Relaxed structures: Ti9NbZn2

In Ti9NbZn2, one Ti atom in 18 (site 2 of 4) was replaced by Mg or Hf. All runs used one cell of 24 atoms, in which the atoms and the lattice relaxed.

Mg substituting for Ti (site 2 of 4) in Ti9NbZn2 (P4/mmm), 1 in 18, relaxed in r2SCAN:
{"group": "Fmmm", "cell": {"a": 8.004, "b": 8.092, "c": 24.729}, "sites": [["Mg", "4a", 0, 0, 0], ["Nb", "8d", 0.25, 0, 0.25], ["Ti", "4b", 0, 0, 0.5], ["Ti", "8c", 0, 0.25, 0.25], ["Ti", "8e", 0.25, 0.25, 0], ["Ti", "8i", 0, 0, 0.1655], ["Ti", "8i", 0, 0, 0.3359], ["Ti", "16j", 0.25, 0.25, 0.1626], ["Ti", "16m", 0, 0.2386, 0.4198], ["Zn", "16n", 0.2475, 0, 0.0817]]}

Mg substituting for Ti (site 2 of 4) in Ti9NbZn2 (P4/mmm), 1 in 18, relaxed in PBEsol:
{"group": "Fmmm", "cell": {"a": 7.897, "b": 8.012, "c": 24.526}, "sites": [["Mg", "4a", 0, 0, 0], ["Nb", "8d", 0.25, 0, 0.25], ["Ti", "4b", 0, 0, 0.5], ["Ti", "8c", 0, 0.25, 0.25], ["Ti", "8e", 0.25, 0.25, 0], ["Ti", "8i", 0, 0, 0.1655], ["Ti", "8i", 0, 0, 0.3359], ["Ti", "16j", 0.25, 0.25, 0.1624], ["Ti", "16m", 0, 0.2382, 0.4194], ["Zn", "16n", 0.2467, 0, 0.0817]]}

Hf substituting for Ti (site 2 of 4) in Ti9NbZn2 (P4/mmm), 1 in 18, relaxed in r2SCAN:
{"group": "Fmmm", "cell": {"a": 8.086, "b": 8.119, "c": 24.558}, "sites": [["Hf", "4a", 0, 0, 0], ["Nb", "8d", 0.25, 0, 0.25], ["Ti", "4b", 0, 0, 0.5], ["Ti", "8c", 0, 0.25, 0.25], ["Ti", "8e", 0.25, 0.25, 0], ["Ti", "8i", 0, 0, 0.1643], ["Ti", "8i", 0, 0, 0.3353], ["Ti", "16j", 0.25, 0.25, 0.1645], ["Ti", "16m", 0, 0.2453, 0.419], ["Zn", "16n", 0.2485, 0, 0.4174]]}

Hf substituting for Ti (site 2 of 4) in Ti9NbZn2 (P4/mmm), 1 in 18, relaxed in PBEsol:
{"group": "Fmmm", "cell": {"a": 7.981, "b": 8.002, "c": 24.418}, "sites": [["Hf", "4a", 0, 0, 0], ["Nb", "8d", 0.25, 0, 0.25], ["Ti", "4b", 0, 0, 0.5], ["Ti", "8c", 0, 0.25, 0.25], ["Ti", "8e", 0.25, 0.25, 0], ["Ti", "8i", 0, 0, 0.1639], ["Ti", "8i", 0, 0, 0.3356], ["Ti", "16j", 0.25, 0.25, 0.1642], ["Ti", "16m", 0, 0.2455, 0.4185], ["Zn", "16n", 0.2484, 0, 0.4175]]}
